Relaxed structures: Li2SnWO6

In Li2SnWO6, every Li atom was replaced by Na, K, Cu or Ag. Each began in the structure of Li2SnWO6, and the atoms and the lattice relaxed within its symmetry.

Li2SnWO6 (R3), relaxed in LAK (VASP):
{"group": "R3", "cell": {"a": 5.153, "c": 13.746}, "sites": [["Li", "3a", 0, 0, 0.2227], ["Li", "3a", 0, 0, 0.7162], ["O", "9b", 0.0214, 0.3081, 0.5941], ["O", "9b", 0.0417, 0.7051, 0.0987], ["Sn", "3a", 0, 0, 0.0021], ["W", "3a", 0, 0, 0.5043]]}

Na2SnWO6 (R-3), relaxed in r2SCAN (VASP):
{"group": "R-3", "cell": {"a": 5.478, "c": 13.507}, "sites": [["Na", "6c", 0, 0, 0.2521], ["O", "18f", 0.0125, 0.4329, 0.2478], ["Sn", "3a", 0, 0, 0], ["W", "3b", 0, 0, 0.5]]}

Na2SnWO6 (R-3), relaxed in LAK (VASP):
{"group": "R-3", "cell": {"a": 5.482, "c": 13.547}, "sites": [["Na", "6c", 0, 0, 0.248], ["O", "18f", 0.0124, 0.5824, 0.7478], ["Sn", "3b", 0, 0, 0.5], ["W", "3a", 0, 0, 0]]}

K2SnWO6 (Fm-3m), relaxed in LAK (VASP):
{"group": "Fm-3m", "cell": {"a": 8.002}, "sites": [["K", "8c", 0.25, 0.25, 0.25], ["O", "24e", 0, 0, 0.2586], ["Sn", "4a", 0, 0, 0], ["W", "4b", 0, 0, 0.5]]}

Cu2SnWO6 (R-3), relaxed in r2SCAN (VASP):
{"group": "R-3", "cell": {"a": 5.226, "c": 13.946}, "sites": [["Cu", "6c", 0, 0, 0.2475], ["O", "18f", 0.0131, 0.6286, 0.7479], ["Sn", "3b", 0, 0, 0.5], ["W", "3a", 0, 0, 0]]}

Cu2SnWO6 (R-3), relaxed in LAK (VASP):
{"group": "R-3", "cell": {"a": 5.266, "c": 14.018}, "sites": [["Cu", "6c", 0, 0, 0.2493], ["O", "18f", 0.0125, 0.6255, 0.7478], ["Sn", "3b", 0, 0, 0.5], ["W", "3a", 0, 0, 0]]}

Ag2SnWO6 (R-3), relaxed in PBEsol (VASP):
{"group": "R-3", "cell": {"a": 5.485, "c": 13.723}, "sites": [["Ag", "6c", 0, 0, 0.253], ["O", "18f", 0.0128, 0.4284, 0.2474], ["Sn", "3a", 0, 0, 0], ["W", "3b", 0, 0, 0.5]]}

Ag2SnWO6 (R-3), relaxed in LAK (VASP):
{"group": "R-3", "cell": {"a": 5.571, "c": 13.777}, "sites": [["Ag", "6c", 0, 0, 0.2493], ["O", "18f", 0.0118, 0.5641, 0.7474], ["Sn", "3b", 0, 0, 0.5], ["W", "3a", 0, 0, 0]]}
